Relaxed structures: Zr2NbCN2

The amount of O in Zr2NbCN2 was varied, by putting it in place of one N atom (site 1 of 2) in cells of 30 and 12 atoms. In each cell the atoms and the lattice relaxed.

O substituting for N (site 1 of 2) in Zr2NbCN2 (Imm2), 10% O, relaxed in r2SCAN (VASP):
30
Lattice="4.8488 2.2929 -4.8424 4.8488 2.2929 4.8424 6.4561 -4.5671 0" pbc="T T T"
Zr 9.664 -2.271 -3.16
N 6.45 0.019 -3.244
N 9.703 0 -3.244
Zr 6.49 2.29 -3.16
C 8.075 -2.284 -1.582
Zr 4.838 -0.005 -1.596
Zr 8.077 0.009 -1.611
Zr 11.316 0.024 -1.596
C 4.849 2.293 -1.595
C 8.078 2.302 -1.582
Nb 9.7 -2.231 -0.084
Nb 6.461 -2.128 -0.091
Nb 9.693 2.147 -0.091
Nb 6.453 2.249 -0.084
N 3.218 0.029 -0.004
N 6.46 0.039 -0.005
N 9.693 -0.021 -0.005
N 12.936 -0.01 -0.004
N 8.083 -2.29 1.621
N 4.849 2.293 1.629
N 8.07 2.308 1.621
Zr 4.84 0.004 1.659
Zr 8.077 0.009 1.673
Zr 11.314 0.015 1.659
Zr 9.659 -2.268 3.224
Zr 6.494 2.286 3.224
C 6.448 0.015 3.264
C 9.706 0.004 3.264
Nb 8.077 0.009 4.746
O 4.849 2.293 4.839

O substituting for N (site 1 of 2) in Zr2NbCN2 (Imm2), 10% O, relaxed in PBEsol (Quantum ESPRESSO):
30
Lattice="4.8057 2.2747 -4.7997 4.8057 2.2747 4.7997 6.3983 -4.5296 0" pbc="T T T"
N 6.393 0.017 -3.221
N 9.617 0.003 -3.221
Zr 9.577 -2.255 -3.145
Zr 6.433 2.274 -3.145
C 8.002 -2.261 -1.562
Zr 4.794 0.001 -1.589
Zr 8.005 0.01 -1.603
Zr 11.215 0.018 -1.589
C 4.806 2.275 -1.577
C 8.008 2.281 -1.562
Nb 9.614 -2.222 -0.059
Nb 6.404 -2.122 -0.067
Nb 9.605 2.142 -0.067
Nb 6.396 2.242 -0.059
N 3.192 0.023 -0.006
N 6.405 0.033 -0.008
N 9.604 -0.013 -0.008
N 12.818 -0.004 -0.006
N 8.009 -2.268 1.595
Zr 4.799 0.006 1.631
Zr 8.005 0.01 1.646
Zr 11.211 0.014 1.631
N 4.806 2.275 1.603
N 8 2.288 1.595
Zr 9.577 -2.252 3.191
C 6.392 0.012 3.242
C 9.618 0.008 3.242
Zr 6.433 2.272 3.191
Nb 8.005 0.01 4.73
O 4.806 2.275 4.796

O substituting for N (site 1 of 2) in Zr2NbCN2 (Imm2), 25% O, relaxed in r2SCAN (VASP):
12
Lattice="-1.615 -2.306 -4.8367 1.615 2.306 -4.8367 3.223 -4.6072 0" pbc="T T T"
N 1.611 -2.304 -8.063
Zr 0.021 -2.297 -6.478
Zr 3.202 -2.31 -6.478
C 0 0 -6.388
Nb 1.577 -4.412 -4.91
Nb 1.646 -0.195 -4.91
N 1.611 -2.304 -4.837
Zr 0.019 -2.28 -3.15
Zr 3.204 -2.328 -3.15
N 0 0 -3.245
C 1.611 -2.304 -1.586
O 0 0 -0.008

O substituting for N (site 1 of 2) in Zr2NbCN2 (Imm2), 25% O, relaxed in PBEsol (Quantum ESPRESSO):
12
Lattice="-1.6014 -2.2868 -4.7938 1.6014 2.2868 -4.7938 3.1953 -4.5683 0" pbc="T T T"
N 1.598 -2.284 -8.002
Zr 0.016 -2.276 -6.424
Zr 3.179 -2.292 -6.424
C 0 0 -6.334
Nb 1.582 -4.382 -4.843
N 1.598 -2.284 -4.8
Nb 1.614 -0.186 -4.843
N 0 0 -3.226
Zr 0.018 -2.265 -3.135
Zr 3.178 -2.303 -3.135
C 1.598 -2.284 -1.558
O 0 0 -0.007
